Relaxed structures: Y2GeSiO7

In Y2GeSiO7, one O atom in 21 (site 5 of 5) was replaced by N, F or Cl. All runs used one cell of 33 atoms, in which the atoms and the lattice relaxed.

N substituting for O (site 5 of 5) in Y2GeSiO7 (Cm), 1 in 21, spin-polarized, relaxed in PBE (GPAW):
33
Lattice="-5.907 0 -4.8704 -4.5499 -4.5987 4.7791 -4.5499 4.5987 4.7791" pbc="T T T"
Ge -4.778 0 -2.91
O -6.482 0 -2.387
Si -8.105 0 -2.045
O -3.878 0 -1.376
O -8.409 -1.365 -1.143
O -8.409 1.365 -1.143
Y -6.96 -2.808 -0.11
Y -10.445 -1.754 -0.088
Y -10.445 1.754 -0.088
Y -6.96 2.808 -0.11
O -9.018 -3.126 0.927
O -5.512 -1.458 0.94
O -5.512 1.458 0.94
O -9.018 3.126 0.927
O -10.031 0 1.346
O -3.017 0 1.381
Ge -5.842 0 1.901
O -7.581 0 2.274
Si -9.16 0 2.761
O -12.039 0 3.421
O -5.06 0 3.487
O -9.43 -1.365 3.679
O -9.43 1.365 3.679
O -5.915 -3.239 3.8
O -5.915 3.239 3.8
Y -8.014 -2.826 4.745
Y -8.014 2.826 4.745
O -6.6 -1.468 5.775
O -6.6 1.468 5.775
N -11.098 0 6.142
Ge -6.929 0 6.718
O -8.677 0 7.068
Si -10.232 0 7.645

F substituting for O (site 5 of 5) in Y2GeSiO7 (Cm), 1 in 21, spin-polarized, relaxed in PBE (GPAW):
33
Lattice="-5.8952 0 -4.7635 -4.6319 -4.5784 4.7858 -4.6319 4.5784 4.7858" pbc="T T T"
Ge -4.921 0 -2.937
Si -8.188 0 -1.93
O -6.536 0 -1.791
O -3.902 0 -1.394
O -8.61 -1.389 -1.112
O -8.61 1.389 -1.112
Y -7.057 -2.641 -0.159
Y -7.057 2.641 -0.159
Y -10.507 -1.772 0.072
Y -10.507 1.772 0.072
O -5.565 -1.46 1.016
O -5.565 1.46 1.016
O -8.879 -2.993 1.051
O -8.879 2.993 1.051
O -2.947 0 1.319
O -10.145 0 1.45
Ge -5.934 0 1.972
O -7.682 0 2.343
Si -9.258 0 2.853
O -12.134 0 3.56
O -5.157 0 3.554
O -6.001 -3.201 3.731
O -6.001 3.201 3.731
O -9.559 -1.358 3.759
O -9.559 1.358 3.759
Y -8.154 -2.845 4.714
Y -8.154 2.845 4.714
O -6.708 -1.488 5.806
O -6.708 1.488 5.806
F -11.1 0 6.236
Ge -7.011 0 6.723
O -8.759 0 7.125
Si -10.265 0 7.729

Cl substituting for O (site 5 of 5) in Y2GeSiO7 (Cm), 1 in 21, spin-polarized, relaxed in PBE (GPAW):
33
Lattice="-5.9798 0 -4.9268 -4.6085 -4.5655 4.8369 -4.6085 4.5655 4.8369" pbc="T T T"
Ge -4.904 0 -3.063
Si -8.331 0 -2.112
O -6.679 0 -1.905
O -3.943 0 -1.473
O -8.776 -1.38 -1.294
O -8.776 1.38 -1.294
Y -7.107 -2.518 -0.386
Y -7.107 2.518 -0.386
Y -10.584 -1.743 -0.021
Y -10.584 1.743 -0.021
O -8.92 -2.996 0.873
O -5.61 -1.448 0.937
O -5.61 1.448 0.937
O -8.92 2.996 0.873
O -10.195 0 1.343
O -3.004 0 1.301
Ge -5.967 0 1.931
O -7.738 0 2.149
Si -9.287 0 2.747
O -11.978 0 3.463
O -9.532 -1.389 3.631
O -5.264 0 3.558
O -9.532 1.389 3.631
O -6.015 -3.184 3.921
O -6.015 3.184 3.921
Y -8.181 -2.823 4.738
Y -8.181 2.823 4.738
O -6.767 -1.466 5.913
O -6.767 1.466 5.913
Cl -10.82 0 6.085
Ge -6.965 0 6.893
O -8.541 0 7.781
Si -10.13 0 8.072
